Tetragonal Fe2CoPd5 from first principles

This crystal was built from Fe2CoNi5 (P4/mmm; itself made from Ni3Fe by substitution) by replacing Ni by Pd.

The geometry is from PBEsol (Quantum ESPRESSO, 45 Ry cutoff) under symmetry constraints. Single-point runs followed with r2SCAN+rVV10 (VASP). Values from the machine-learned potential PET-OMat-S follow a separate relaxation.

Computing times, on virtual CPUs of a shared server
Method | k-points | One run
PBEsol (Quantum ESPRESSO) | 7×7×10 | 4.5 min on 8 CPUs
r2SCAN+rVV10 (VASP) | 7×7×10 | not given
PET-OMat-S | n/a | under 1 s on 1 CPU
One run is the wall time to compute the 8-atom cell from scratch, at fixed geometry with those k-points, plus any analysis of its bands, orbitals and charges, which differs between methods.

The density of states is a broadened average over interpolated bands, and can be 20% or more from the value at the Fermi level itself. The spins were started parallel, and another order may lie lower. A review of the runs doubts the density of states, as the average over energy may be far from the value at the Fermi level itself, and can even change the other way.

The crystal is tetragonal (P4/mmm). Its primitive cell in extended XYZ format, in Å:
8
Lattice="5.3653 0 0 0 5.3653 0 0 0 3.7548" pbc="T T T"
Fe 0 2.683 0
Fe 2.683 0 0
Co 2.683 2.683 0
Pd 4.002 1.364 1.877
Pd 4.002 4.002 1.877
Pd 0 0 0
Pd 1.364 4.002 1.877
Pd 1.364 1.364 1.877

Formation energy (eV/atom): PBEsol gives −0.055, PET-OMat-S gives −0.068
Spin moment per atom (μB): PBEsol gives 1.24, r2SCAN+rVV10 gives 1.30
Volume per atom (Å³): PBEsol gives 13.51, PET-OMat-S gives 14.11
Bulk modulus (GPa): PET-OMat-S gives 146
Density of states at E_F (states/eV per atom): PBEsol gives 0.70, r2SCAN+rVV10 gives 0.46

It has no band gap in PBEsol, and the states at the Fermi level are mainly Pd d and Fe d. The force field EAM disagrees on the bulk modulus, giving 194 GPa.

At 0 K, PET-OMat-S finds no imaginary vibration in a supercell of 64 atoms.